Cubic Cs2TaI6 from first principles

The starting structure is a calculated one, made by putting other elements into a structure from the Materials Project or the Crystallography Open Database and relaxing it with the learned potential PET-OMat.

How was it computed?
VASP relaxed the cell in r2SCAN, with PBE PAW potentials (I, Cs_sv, Ta_pv), a 450 eV cutoff, Gaussian smearing of 0.1 eV. A copy was also relaxed with PBEsol (GPAW) and the machine-learned potential PET-OMat-S.

Computing times, on virtual CPUs of a shared Intel Xeon server
Method | k-points | One run
r2SCAN (VASP) | 5×5×5 | not given
r2SCAN (GPAW) | 5×5×5 | 6.5 min on 8 CPUs
PBEsol (GPAW) | 5×5×5 | 69 s on 2 CPUs
OFR2 (VASP) | 5×5×5 | not given
PET-OMat-S | n/a | under 1 s on 1 CPU
One run is the wall time to compute the 9-atom cell from scratch, at fixed geometry with those k-points, plus any analysis of its bands, orbitals and charges, which differs between methods.

The formation energy's elemental references include the I2 molecule. The density of states is a broadened average over interpolated bands, and can be 20% or more from the value at the Fermi level itself.

What does the calculation predict?
Property | r2SCAN | PBEsol | PET-OMat-S
Formation energy (eV/atom) | −1.264 | −1.166 | −1.090
Volume per atom (Å³) | 43.97 | 40.76 | 46.69
Bulk modulus (GPa) | n/a | 12 | 7
Density of states at E_F (states/eV per atom) | 1.08 | 0.91 | n/a
Shear modulus (GPa) | n/a | 7 | 2
Debye temperature from elasticity (K) | n/a | 106 | 63
Highest phonon at Γ (cm⁻¹) | n/a | 160 | 146

It has no band gap in r2SCAN, and the states at the Fermi level are mainly Ta d. The hybrid HSE06 in the program VASP has no result, as it failed a test of convergence.

What is known of its stability?
At 0 K, PBEsol finds no imaginary vibration at the zone centre.

Where are the atoms?
Cubic, Fm-3m (No. 225), with a = 11.654 Å
I 24e (0, 0, 0.2399)
Cs 8c (1/4, 1/4, 1/4)
Ta 4a (0, 0, 0)